Relaxed structures: BaAgGa3

Films of BaAgGa3 with (100) faces were cut to different thicknesses. Each has the bulk's composition, and bare surfaces. The in-plane lattice was held at the bulk's, and all atoms relaxed.

BaAgGa3 (I4mm), relaxed in r2SCAN+D3(BJ)-ATM:
{"group": "I4mm", "cell": {"a": 4.511, "c": 11.133}, "sites": [["Ag", "2a", 0, 0, 0.6256], ["Ba", "2a", 0, 0, 0.0003], ["Ga", "2a", 0, 0, 0.3832], ["Ga", "4b", 0, 0.5, 0.2533]]}

The (100) surface of BaAgGa3 (I4mm), 4.5 Å film, relaxed in r2SCAN:
10
Lattice="11.1774 0 0 0 4.5366 0 0 0 15.2383" pbc="T T F"
Ga 2.74 0 6.323
Ba 5.735 2.268 6.26
Ga 8.508 0 6.514
Ag 1.314 2.268 6.552
Ga 9.822 2.268 6.838
Ga 4.233 0 8.4
Ag 6.903 0 8.687
Ga 2.919 2.268 8.724
Ga 8.329 2.268 8.916
Ba 0.146 0 8.978

The (100) surface of BaAgGa3 (I4mm), 4.5 Å film, relaxed in PBEsol:
10
Lattice="10.9999 0 0 0 4.4961 0 0 0 15.2383" pbc="T T F"
Ba 5.596 2.248 6.321
Ga 2.706 0 6.395
Ga 8.349 0 6.474
Ag 1.327 2.248 6.561
Ga 9.695 2.248 6.742
Ga 4.195 0 8.496
Ag 6.827 0 8.678
Ga 2.85 2.248 8.764
Ga 8.206 2.248 8.843
Ba 0.096 0 8.917

The (100) surface of BaAgGa3 (I4mm), 6.7 Å film, relaxed in r2SCAN:
15
Lattice="11.1774 0 0 0 4.5366 0 0 0 17.4766" pbc="T T F"
Ga 8.451 0 6.34
Ba 5.739 2.268 6.352
Ga 9.715 2.268 6.462
Ag 1.251 2.268 6.683
Ga 2.766 0 6.96
Ga 4.6 0 8.738
Ag 7.135 0 8.738
Ba 10.998 0 8.738
Ga 3.012 2.268 8.738
Ga 8.352 2.268 8.738
Ga 2.766 0 10.516
Ag 1.251 2.268 10.794
Ga 9.715 2.268 11.014
Ga 8.451 0 11.136
Ba 5.739 2.268 11.125

The (100) surface of BaAgGa3 (I4mm), 6.7 Å film, relaxed in PBEsol:
15
Lattice="10.9999 0 0 0 4.4961 0 0 0 17.4766" pbc="T T F"
Ga 8.304 0 6.382
Ba 5.628 2.248 6.39
Ga 9.59 2.248 6.464
Ag 1.246 2.248 6.7
Ga 2.7 0 6.937
Ga 4.521 0 8.738
Ag 7.022 0 8.738
Ba 10.826 0 8.738
Ga 2.979 2.248 8.738
Ga 8.233 2.248 8.738
Ga 2.7 0 10.539
Ag 1.246 2.248 10.777
Ga 9.59 2.248 11.012
Ga 8.304 0 11.095
Ba 5.628 2.248 11.087

The (100) surface of BaAgGa3 (I4mm), 9.0 Å film, relaxed in r2SCAN:
20
Lattice="11.1774 0 0 0 4.5366 0 0 0 19.7149" pbc="T T F"
Ga 8.451 0 6.409
Ba 5.708 2.268 6.372
Ag 1.269 2.268 6.49
Ga 9.635 2.268 6.513
Ga 2.815 0 6.551
Ga 4.39 0 8.628
Ga 2.884 2.268 8.649
Ag 7.066 0 8.731
Ba 11.151 0 8.69
Ga 8.456 2.268 8.939
Ga 2.868 0 10.776
Ag 1.477 2.268 10.984
Ba 5.562 2.268 11.025
Ga 8.473 0 11.066
Ga 9.979 2.268 11.087
Ga 4.046 0 13.202
Ag 6.858 0 13.225
Ga 8.404 2.268 13.164
Ba 0.12 0 13.342
Ga 2.862 2.268 13.306

The (100) surface of BaAgGa3 (I4mm), 9.0 Å film, relaxed in PBEsol:
20
Lattice="10.9999 0 0 0 4.4961 0 0 0 19.7149" pbc="T T F"
Ba 5.579 2.248 6.432
Ga 8.306 0 6.461
Ag 1.272 2.248 6.518
Ga 9.543 2.248 6.508
Ga 2.751 0 6.579
Ga 4.324 0 8.664
Ag 6.942 0 8.739
Ba 10.973 0 8.692
Ga 2.845 2.248 8.688
Ga 8.308 2.248 8.9
Ga 2.808 0 10.815
Ga 8.345 0 11.027
Ag 1.443 2.248 10.976
Ba 5.473 2.248 11.023
Ga 9.824 2.248 11.051
Ga 8.251 2.248 13.136
Ga 4.043 0 13.207
Ag 6.772 0 13.197
Ba 0.079 0 13.283
Ga 2.806 2.248 13.254

The (100) surface of BaAgGa3 (I4mm), 9.0 Å film, relaxed in r2SCAN+D3(BJ)-ATM:
20
Lattice="11.1317 0 0 0 4.5112 0 0 0 19.7149" pbc="T T F"
Ga 8.415 0 6.423
Ba 5.677 2.256 6.371
Ag 1.263 2.256 6.494
Ga 9.601 2.256 6.516
Ga 2.809 0 6.56
Ga 4.373 0 8.637
Ag 7.032 0 8.737
Ba 11.107 0 8.694
Ga 2.874 2.256 8.654
Ga 8.423 2.256 8.934
Ga 2.857 0 10.78
Ag 1.466 2.256 10.978
Ba 5.541 2.256 11.021
Ga 8.44 0 11.061
Ga 9.939 2.256 11.078
Ga 4.035 0 13.199
Ag 6.829 0 13.221
Ga 8.375 2.256 13.155
Ba 0.111 0 13.344
Ga 2.849 2.256 13.292
